Relaxed structures: PbCl2

In PbCl2, every Cl atom was replaced by Br or I. Each began in the structure of PbCl2, and the atoms and the lattice relaxed within its symmetry.

PbCl2 (Pnma), relaxed in PBEsol (VASP):
{"group": "Pnma", "cell": {"a": 7.539, "b": 4.485, "c": 9.066}, "sites": [["Cl", "4c", 0.017, 0.25, 0.1593], ["Cl", "4c", 0.1416, 0.25, 0.5788], ["Pb", "4c", 0.2369, 0.25, 0.9062]]}

PbBr2 (Pnma), relaxed in PBEsol (VASP):
{"group": "Pnma", "cell": {"a": 7.949, "b": 4.679, "c": 9.607}, "sites": [["Br", "4c", 0.0136, 0.25, 0.1596], ["Br", "4c", 0.1412, 0.25, 0.5831], ["Pb", "4c", 0.2339, 0.25, 0.9123]]}

PbBr2 (Pnma), relaxed in LDA (Quantum ESPRESSO):
{"group": "Pnma", "cell": {"a": 7.803, "b": 4.613, "c": 9.391}, "sites": [["Br", "4c", 0.0184, 0.25, 0.1631], ["Br", "4c", 0.1411, 0.25, 0.5799], ["Pb", "4c", 0.2353, 0.25, 0.9054]]}

PbI2 (Pnma), unstable to distortion according to a learned potential, relaxed in PBEsol (VASP):
{"group": "Pnma", "cell": {"a": 8.6, "b": 4.925, "c": 10.512}, "sites": [["I", "4c", 0.0092, 0.25, 0.1583], ["I", "4c", 0.1403, 0.25, 0.5886], ["Pb", "4c", 0.2302, 0.25, 0.9225]]}

PbI2 (Pnma), unstable to distortion according to a learned potential, relaxed in LDA (Quantum ESPRESSO):
{"group": "Pnma", "cell": {"a": 8.453, "b": 4.883, "c": 10.206}, "sites": [["I", "4c", 0.0128, 0.25, 0.1615], ["I", "4c", 0.1408, 0.25, 0.5859], ["Pb", "4c", 0.2309, 0.25, 0.9155]]}

PbBr2 (Pnma), held on the lattice of PbCl2, relaxed in PBEsol (VASP):
{"group": "Pnma", "cell": {"a": 7.54, "b": 4.485, "c": 9.066}, "sites": [["Br", "4c", 0.0298, 0.25, 0.1721], ["Br", "4c", 0.1431, 0.25, 0.5698], ["Pb", "4c", 0.239, 0.25, 0.8873]]}

PbBr2 (Pnma), held on the lattice of PbCl2, relaxed in LDA (Quantum ESPRESSO):
{"group": "Pnma", "cell": {"a": 7.397, "b": 4.408, "c": 8.889}, "sites": [["Br", "4c", 0.0321, 0.25, 0.1744], ["Br", "4c", 0.1434, 0.25, 0.5678], ["Pb", "4c", 0.2393, 0.25, 0.8843]]}
